Relaxed structures: MgFeO2

Biaxial strain was applied to MgFeO2 in the (0001) plane. Positive strain is tensile. Indices refer to the conventional cell of the ordered crystal (R-3m). On the cubic axes of the simpler crystal in which Mg and Fe aren't told apart, (0001) is of the type {111}. The atoms and the rest of the lattice relaxed, so that the only stress is the imposed one.

MgFeO2 (R-3m), -1.6% biaxial strain in the (0001) plane, spin-polarized, relaxed in PBEsol (GPAW):
{"group": "R-3m", "cell": {"a": 2.908, "c": 15.206}, "sites": [["Fe", "3b", 0, 0, 0.5], ["Mg", "3a", 0, 0, 0], ["O", "6c", 0, 0, 0.2546]]}

MgFeO2 (R-3m), -0.8% biaxial strain in the (0001) plane, spin-polarized, relaxed in PBEsol (GPAW):
{"group": "R-3m", "cell": {"a": 2.931, "c": 15.114}, "sites": [["Fe", "3b", 0, 0, 0.5], ["Mg", "3a", 0, 0, 0], ["O", "6c", 0, 0, 0.2545]]}

MgFeO2 (R-3m), +0.8% biaxial strain in the (0001) plane, spin-polarized, relaxed in PBEsol (GPAW):
{"group": "R-3m", "cell": {"a": 2.978, "c": 14.925}, "sites": [["Fe", "3b", 0, 0, 0.5], ["Mg", "3a", 0, 0, 0], ["O", "6c", 0, 0, 0.2541]]}

MgFeO2 (R-3m), +1.6% biaxial strain in the (0001) plane, spin-polarized, relaxed in PBEsol (GPAW):
{"group": "R-3m", "cell": {"a": 3.002, "c": 14.83}, "sites": [["Fe", "3b", 0, 0, 0.5], ["Mg", "3a", 0, 0, 0], ["O", "6c", 0, 0, 0.2538]]}

MgFeO2 (R-3m), +1.6% biaxial strain in the (0001) plane, other dimensions held, spin-polarized, relaxed in PBEsol (GPAW):
{"group": "R-3m", "cell": {"a": 3.002, "c": 15.02}, "sites": [["Fe", "3b", 0, 0, 0.5], ["Mg", "3a", 0, 0, 0], ["O", "6c", 0, 0, 0.2539]]}
